Relaxed structures: ZnSnGe2O7

In ZnSnGe2O7, one Sn atom in 4 was replaced by Al, Si or Sb. All runs used one cell of 44 atoms, in which the atoms and the lattice relaxed.

ZnSnGe2O7 (C2), relaxed in PBEsol:
{"group": "C2", "cell": {"a": 6.586, "b": 8.541, "c": 4.938, "beta": 104.08}, "sites": [["Ge", "4c", 0.2258, 0.0034, 0.4063], ["O", "2b", 0, 0.0647, 0.5], ["O", "4c", 0.0867, 0.4875, 0.2686], ["O", "4c", 0.2101, 0.825, 0.2324], ["O", "4c", 0.2469, 0.1649, 0.1868], ["Sn", "2a", 0, 0.6772, 0], ["Zn", "2a", 0, 0.2966, 0]]}

ZnSnGe2O7 (C2), relaxed in r2SCAN+D3(BJ)-ATM:
{"group": "C2", "cell": {"a": 6.636, "b": 8.467, "c": 4.914, "beta": 104.48}, "sites": [["Ge", "4c", 0.2213, 0.0051, 0.4084], ["O", "2b", 0, 0.0717, 0.5], ["O", "4c", 0.0916, 0.4864, 0.2686], ["O", "4c", 0.2009, 0.8254, 0.2387], ["O", "4c", 0.2474, 0.1621, 0.1823], ["Sn", "2a", 0, 0.6754, 0], ["Zn", "2a", 0, 0.2949, 0]]}

ZnSnGe2O7 (C2), relaxed in HISS:
{"group": "C2", "cell": {"a": 6.641, "b": 8.422, "c": 4.898, "beta": 104.78}, "sites": [["Ge", "4c", 0.2197, 0.0061, 0.4083], ["O", "2b", 0, 0.0712, 0.5], ["O", "4c", 0.093, 0.4877, 0.27], ["O", "4c", 0.1932, 0.8263, 0.241], ["O", "4c", 0.2472, 0.1595, 0.1781], ["Sn", "2a", 0, 0.6748, 0], ["Zn", "2a", 0, 0.2948, 0]]}

Al substituting for Sn in ZnSnGe2O7 (C2), 1 in 4, spin-polarized, relaxed in r2SCAN:
{"group": "C2", "cell": {"a": 13.116, "b": 8.368, "c": 10.347, "beta": 112.93}, "sites": [["Al", "2a", 0, 0.4227, 0], ["Ge", "4c", 0.003, 0.7438, 0.2116], ["Ge", "4c", 0.0036, 0.2668, 0.7118], ["Ge", "4c", 0.2321, 0.2493, 0.0325], ["Ge", "4c", 0.2417, 0.7649, 0.5398], ["O", "4c", 0.0146, 0.2496, 0.8862], ["O", "4c", 0.0159, 0.0785, 0.6552], ["O", "4c", 0.0314, 0.7341, 0.3941], ["O", "4c", 0.0383, 0.5676, 0.1502], ["O", "4c", 0.0691, 0.9009, 0.1612], ["O", "4c", 0.083, 0.4173, 0.6722], ["O", "4c", 0.1268, 0.3526, 0.3795], ["O", "4c", 0.1351, 0.7962, 0.8523], ["O", "4c", 0.159, 0.4102, 0.066], ["O", "4c", 0.1726, 0.9156, 0.5949], ["O", "4c", 0.1899, 0.0663, 0.0738], ["O", "4c", 0.2284, 0.7373, 0.3648], ["O", "4c", 0.2292, 0.5797, 0.6035], ["O", "4c", 0.2328, 0.2299, 0.8636], ["Sn", "2b", 0, 0.9306, 0.5], ["Sn", "4c", 0.2428, 0.9235, 0.2432], ["Zn", "2a", 0, 0.0527, 0], ["Zn", "2b", 0, 0.5453, 0.5], ["Zn", "4c", 0.2183, 0.5401, 0.2408]]}

Al substituting for Sn in ZnSnGe2O7 (C2), 1 in 4, spin-polarized, relaxed in PBEsol:
{"group": "C2", "cell": {"a": 13.073, "b": 8.416, "c": 10.393, "beta": 113.65}, "sites": [["Al", "2b", 0, 0.9232, 0.5], ["Ge", "4c", 0.0025, 0.7669, 0.2119], ["Ge", "4c", 0.0049, 0.2431, 0.714], ["Ge", "4c", 0.2296, 0.7487, 0.532], ["Ge", "4c", 0.2352, 0.2632, 0.0358], ["O", "4c", 0.0159, 0.7511, 0.3876], ["O", "4c", 0.0182, 0.5777, 0.1593], ["O", "4c", 0.039, 0.2361, 0.9001], ["O", "4c", 0.0402, 0.0674, 0.6518], ["O", "4c", 0.0677, 0.4026, 0.662], ["O", "4c", 0.0807, 0.9197, 0.1722], ["O", "4c", 0.1304, 0.8499, 0.8794], ["O", "4c", 0.1362, 0.2852, 0.3419], ["O", "4c", 0.1599, 0.9135, 0.5665], ["O", "4c", 0.1726, 0.4192, 0.096], ["O", "4c", 0.185, 0.5646, 0.5699], ["O", "4c", 0.2235, 0.0772, 0.0998], ["O", "4c", 0.2291, 0.2369, 0.8626], ["O", "4c", 0.2331, 0.7313, 0.3642], ["Sn", "2a", 0, 0.4355, 0], ["Sn", "4c", 0.2433, 0.4247, 0.7427], ["Zn", "2a", 0, 0.0473, 0], ["Zn", "2b", 0, 0.5539, 0.5], ["Zn", "4c", 0.2184, 0.0412, 0.7408]]}

Al substituting for Sn in ZnSnGe2O7 (C2), 1 in 4, spin-polarized, relaxed in r2SCAN+D3(BJ)-ATM:
{"group": "C2", "cell": {"a": 13.082, "b": 8.35, "c": 10.336, "beta": 112.99}, "sites": [["Al", "2a", 0, 0.4228, 0], ["Ge", "4c", 0.0031, 0.7434, 0.2121], ["Ge", "4c", 0.0036, 0.2673, 0.7118], ["Ge", "4c", 0.2318, 0.2489, 0.0322], ["Ge", "4c", 0.2414, 0.7653, 0.5393], ["O", "4c", 0.0144, 0.2496, 0.8861], ["O", "4c", 0.0163, 0.0785, 0.6556], ["O", "4c", 0.0323, 0.734, 0.3949], ["O", "4c", 0.0384, 0.5673, 0.1504], ["O", "4c", 0.0686, 0.901, 0.1613], ["O", "4c", 0.0832, 0.4181, 0.6727], ["O", "4c", 0.1267, 0.3537, 0.3805], ["O", "4c", 0.1354, 0.7949, 0.8508], ["O", "4c", 0.159, 0.4105, 0.0655], ["O", "4c", 0.1727, 0.9159, 0.5952], ["O", "4c", 0.1891, 0.0655, 0.0726], ["O", "4c", 0.2284, 0.7371, 0.3645], ["O", "4c", 0.2302, 0.5798, 0.6039], ["O", "4c", 0.233, 0.2295, 0.8636], ["Sn", "2b", 0, 0.931, 0.5], ["Sn", "4c", 0.2424, 0.9237, 0.2429], ["Zn", "2a", 0, 0.0527, 0], ["Zn", "2b", 0, 0.545, 0.5], ["Zn", "4c", 0.2186, 0.5401, 0.2405]]}

Al substituting for Sn in ZnSnGe2O7 (C2), 1 in 4, spin-polarized, relaxed in HISS:
{"group": "C2", "cell": {"a": 13.085, "b": 8.341, "c": 10.291, "beta": 112.74}, "sites": [["Al", "2a", 0, 0.4277, 0], ["Ge", "4c", 0.0025, 0.2666, 0.7107], ["Ge", "4c", 0.0052, 0.7468, 0.2107], ["Ge", "4c", 0.2358, 0.2477, 0.032], ["Ge", "4c", 0.2398, 0.7639, 0.5413], ["O", "4c", 0.0108, 0.0802, 0.6508], ["O", "4c", 0.0169, 0.2515, 0.888], ["O", "4c", 0.0277, 0.7364, 0.3903], ["O", "4c", 0.0397, 0.5711, 0.1494], ["O", "4c", 0.0731, 0.9031, 0.1637], ["O", "4c", 0.0808, 0.4135, 0.6698], ["O", "4c", 0.1294, 0.3468, 0.3696], ["O", "4c", 0.1316, 0.8018, 0.8633], ["O", "4c", 0.1585, 0.4026, 0.0651], ["O", "4c", 0.1705, 0.9141, 0.5941], ["O", "4c", 0.1985, 0.0669, 0.0804], ["O", "4c", 0.2229, 0.5801, 0.6023], ["O", "4c", 0.2289, 0.7401, 0.3683], ["O", "4c", 0.2307, 0.2288, 0.8608], ["Sn", "2b", 0, 0.9304, 0.5], ["Sn", "4c", 0.2453, 0.9218, 0.2462], ["Zn", "2a", 0, 0.0483, 0], ["Zn", "2b", 0, 0.5485, 0.5], ["Zn", "4c", 0.2174, 0.5386, 0.2431]]}

Si substituting for Sn in ZnSnGe2O7 (C2), 1 in 4, relaxed in r2SCAN:
{"group": "C2", "cell": {"a": 12.958, "b": 8.297, "c": 10.295, "beta": 111.66}, "sites": [["Ge", "4c", 0.0125, 0.2741, 0.717], ["Ge", "4c", 0.013, 0.7398, 0.7969], ["Ge", "4c", 0.2199, 0.2582, 0.0369], ["Ge", "4c", 0.2472, 0.2607, 0.4641], ["O", "4c", 0.0053, 0.5598, 0.8739], ["O", "4c", 0.0188, 0.2576, 0.8915], ["O", "4c", 0.0211, 0.7269, 0.3851], ["O", "4c", 0.0423, 0.0849, 0.6622], ["O", "4c", 0.0617, 0.8919, 0.1586], ["O", "4c", 0.0928, 0.4237, 0.6752], ["O", "4c", 0.1154, 0.3521, 0.3925], ["O", "4c", 0.1486, 0.8186, 0.847], ["O", "4c", 0.1502, 0.4158, 0.0867], ["O", "4c", 0.1708, 0.9041, 0.58], ["O", "4c", 0.1847, 0.066, 0.0727], ["O", "4c", 0.2297, 0.7256, 0.3591], ["O", "4c", 0.2311, 0.2372, 0.8731], ["O", "4c", 0.2467, 0.0778, 0.3876], ["Si", "2a", 0, 0.4306, 0], ["Sn", "2b", 0, 0.9229, 0.5], ["Sn", "4c", 0.2338, 0.9198, 0.2403], ["Zn", "2a", 0, 0.0488, 0], ["Zn", "2b", 0, 0.5364, 0.5], ["Zn", "4c", 0.2259, 0.036, 0.7539]]}

Si substituting for Sn in ZnSnGe2O7 (C2), 1 in 4, relaxed in PBEsol:
{"group": "C2", "cell": {"a": 12.954, "b": 8.343, "c": 10.335, "beta": 112.26}, "sites": [["Ge", "4c", 0.0149, 0.272, 0.7181], ["Ge", "4c", 0.015, 0.7414, 0.7971], ["Ge", "4c", 0.2144, 0.2593, 0.0343], ["Ge", "4c", 0.2492, 0.258, 0.4657], ["O", "4c", 0.0077, 0.5613, 0.8742], ["O", "4c", 0.0221, 0.7264, 0.3862], ["O", "4c", 0.0245, 0.2593, 0.8955], ["O", "4c", 0.0453, 0.0823, 0.6646], ["O", "4c", 0.06, 0.895, 0.16], ["O", "4c", 0.0918, 0.4241, 0.6736], ["O", "4c", 0.1158, 0.347, 0.3897], ["O", "4c", 0.1494, 0.418, 0.0915], ["O", "4c", 0.1518, 0.8189, 0.8467], ["O", "4c", 0.1713, 0.9061, 0.5786], ["O", "4c", 0.1816, 0.0657, 0.0721], ["O", "4c", 0.2285, 0.7244, 0.3567], ["O", "4c", 0.2297, 0.2383, 0.872], ["O", "4c", 0.2454, 0.5735, 0.6055], ["Si", "2a", 0, 0.4356, 0], ["Sn", "2b", 0, 0.9224, 0.5], ["Sn", "4c", 0.2338, 0.9203, 0.2409], ["Zn", "2a", 0, 0.0487, 0], ["Zn", "2b", 0, 0.5377, 0.5], ["Zn", "4c", 0.2262, 0.0365, 0.7531]]}

Si substituting for Sn in ZnSnGe2O7 (C2), 1 in 4, relaxed in r2SCAN+D3(BJ)-ATM:
{"group": "C2", "cell": {"a": 12.927, "b": 8.276, "c": 10.283, "beta": 111.66}, "sites": [["Ge", "4c", 0.0125, 0.2747, 0.717], ["Ge", "4c", 0.0131, 0.7396, 0.7965], ["Ge", "4c", 0.2198, 0.258, 0.0368], ["Ge", "4c", 0.2469, 0.261, 0.4643], ["O", "4c", 0.0055, 0.5594, 0.8739], ["O", "4c", 0.0187, 0.2573, 0.8914], ["O", "4c", 0.0216, 0.7267, 0.3856], ["O", "4c", 0.0422, 0.0851, 0.6621], ["O", "4c", 0.0613, 0.8919, 0.1585], ["O", "4c", 0.0933, 0.4245, 0.6756], ["O", "4c", 0.1151, 0.3538, 0.3934], ["O", "4c", 0.1488, 0.8184, 0.8463], ["O", "4c", 0.1501, 0.4157, 0.0868], ["O", "4c", 0.1709, 0.9041, 0.5803], ["O", "4c", 0.1846, 0.0651, 0.0718], ["O", "4c", 0.2296, 0.7251, 0.3589], ["O", "4c", 0.2314, 0.2369, 0.8732], ["O", "4c", 0.2446, 0.0781, 0.3866], ["Si", "2a", 0, 0.4303, 0], ["Sn", "2b", 0, 0.9231, 0.5], ["Sn", "4c", 0.2335, 0.9198, 0.24], ["Zn", "2a", 0, 0.0485, 0], ["Zn", "2b", 0, 0.536, 0.5], ["Zn", "4c", 0.2259, 0.0357, 0.7541]]}

Si substituting for Sn in ZnSnGe2O7 (C2), 1 in 4, relaxed in HISS:
{"group": "C2", "cell": {"a": 12.915, "b": 8.257, "c": 10.233, "beta": 111.66}, "sites": [["Ge", "4c", 0.0119, 0.7401, 0.7971], ["Ge", "4c", 0.0125, 0.273, 0.7172], ["Ge", "4c", 0.2212, 0.2586, 0.0373], ["Ge", "4c", 0.2479, 0.2603, 0.4637], ["O", "4c", 0.0039, 0.5604, 0.8741], ["O", "4c", 0.0179, 0.258, 0.8908], ["O", "4c", 0.0202, 0.7289, 0.384], ["O", "4c", 0.0408, 0.0851, 0.6603], ["O", "4c", 0.0636, 0.8907, 0.1589], ["O", "4c", 0.092, 0.4215, 0.6745], ["O", "4c", 0.1161, 0.3472, 0.3907], ["O", "4c", 0.1469, 0.8177, 0.8502], ["O", "4c", 0.1507, 0.4151, 0.0854], ["O", "4c", 0.1701, 0.9033, 0.5795], ["O", "4c", 0.1871, 0.0684, 0.0762], ["O", "4c", 0.229, 0.239, 0.872], ["O", "4c", 0.2299, 0.7275, 0.3599], ["O", "4c", 0.25, 0.0785, 0.3877], ["Si", "2a", 0, 0.4293, 0], ["Sn", "2b", 0, 0.9233, 0.5], ["Sn", "4c", 0.2352, 0.9201, 0.241], ["Zn", "2a", 0, 0.0487, 0], ["Zn", "2b", 0, 0.5377, 0.5], ["Zn", "4c", 0.228, 0.0372, 0.753]]}

Sb substituting for Sn in ZnSnGe2O7 (C2), 1 in 4, relaxed in r2SCAN:
{"group": "C2", "cell": {"a": 13.24, "b": 8.486, "c": 10.434, "beta": 112.21}, "sites": [["Ge", "4c", 0.0015, 0.7558, 0.2116], ["Ge", "4c", 0.0095, 0.2593, 0.7103], ["Ge", "4c", 0.2391, 0.2574, 0.0413], ["Ge", "4c", 0.2446, 0.7545, 0.535], ["O", "4c", 0.0154, 0.57, 0.1517], ["O", "4c", 0.0195, 0.2386, 0.885], ["O", "4c", 0.0206, 0.7328, 0.387], ["O", "4c", 0.0466, 0.0783, 0.6604], ["O", "4c", 0.0739, 0.9055, 0.1651], ["O", "4c", 0.0824, 0.4119, 0.6681], ["O", "4c", 0.1219, 0.3237, 0.3839], ["O", "4c", 0.1314, 0.8307, 0.8615], ["O", "4c", 0.1686, 0.4145, 0.0874], ["O", "4c", 0.1711, 0.9078, 0.5767], ["O", "4c", 0.2038, 0.0761, 0.0881], ["O", "4c", 0.2191, 0.5756, 0.5948], ["O", "4c", 0.2284, 0.732, 0.3595], ["O", "4c", 0.231, 0.24, 0.8694], ["Sb", "2a", 0, 0.4261, 0], ["Sn", "2b", 0, 0.9215, 0.5], ["Sn", "4c", 0.246, 0.9242, 0.2482], ["Zn", "2a", 0, 0.0438, 0], ["Zn", "2b", 0, 0.5418, 0.5], ["Zn", "4c", 0.2261, 0.0447, 0.7459]]}

Sb substituting for Sn in ZnSnGe2O7 (C2), 1 in 4, relaxed in PBEsol:
{"group": "C2", "cell": {"a": 13.224, "b": 8.528, "c": 10.469, "beta": 112.77}, "sites": [["Ge", "4c", 0.0036, 0.755, 0.2133], ["Ge", "4c", 0.0107, 0.2581, 0.7113], ["Ge", "4c", 0.2374, 0.2563, 0.0403], ["Ge", "4c", 0.2416, 0.7528, 0.5329], ["O", "4c", 0.02, 0.5687, 0.1559], ["O", "4c", 0.0215, 0.2395, 0.8872], ["O", "4c", 0.0236, 0.733, 0.3899], ["O", "4c", 0.0496, 0.0771, 0.6629], ["O", "4c", 0.0728, 0.9086, 0.1655], ["O", "4c", 0.0812, 0.4134, 0.6683], ["O", "4c", 0.1228, 0.3189, 0.3849], ["O", "4c", 0.1314, 0.827, 0.8595], ["O", "4c", 0.17, 0.4171, 0.0875], ["O", "4c", 0.1721, 0.9114, 0.5758], ["O", "4c", 0.1992, 0.0754, 0.0855], ["O", "4c", 0.2126, 0.5746, 0.5914], ["O", "4c", 0.2254, 0.7318, 0.3564], ["O", "4c", 0.2299, 0.2404, 0.8679], ["Sb", "2a", 0, 0.428, 0], ["Sn", "2b", 0, 0.9225, 0.5], ["Sn", "4c", 0.2461, 0.9254, 0.2483], ["Zn", "2a", 0, 0.0457, 0], ["Zn", "2b", 0, 0.5429, 0.5], ["Zn", "4c", 0.2271, 0.0458, 0.7458]]}

Sb substituting for Sn in ZnSnGe2O7 (C2), 1 in 4, relaxed in r2SCAN+D3(BJ)-ATM:
{"group": "C2", "cell": {"a": 13.21, "b": 8.465, "c": 10.422, "beta": 112.23}, "sites": [["Ge", "4c", 0.0014, 0.7555, 0.212], ["Ge", "4c", 0.0095, 0.2597, 0.7103], ["Ge", "4c", 0.2389, 0.2571, 0.0412], ["Ge", "4c", 0.2447, 0.7548, 0.5346], ["O", "4c", 0.0149, 0.5695, 0.1518], ["O", "4c", 0.0193, 0.2386, 0.885], ["O", "4c", 0.0211, 0.7323, 0.3875], ["O", "4c", 0.0463, 0.0782, 0.6606], ["O", "4c", 0.0735, 0.9055, 0.165], ["O", "4c", 0.0828, 0.4124, 0.6685], ["O", "4c", 0.1218, 0.3253, 0.3846], ["O", "4c", 0.1318, 0.8306, 0.8602], ["O", "4c", 0.1684, 0.4147, 0.0873], ["O", "4c", 0.1711, 0.9083, 0.5766], ["O", "4c", 0.203, 0.0755, 0.0872], ["O", "4c", 0.2199, 0.5756, 0.5952], ["O", "4c", 0.2281, 0.7316, 0.3591], ["O", "4c", 0.2313, 0.2397, 0.8696], ["Sb", "2a", 0, 0.4261, 0], ["Sn", "2b", 0, 0.9216, 0.5], ["Sn", "4c", 0.2456, 0.9242, 0.2479], ["Zn", "2a", 0, 0.0437, 0], ["Zn", "2b", 0, 0.5414, 0.5], ["Zn", "4c", 0.226, 0.0445, 0.746]]}
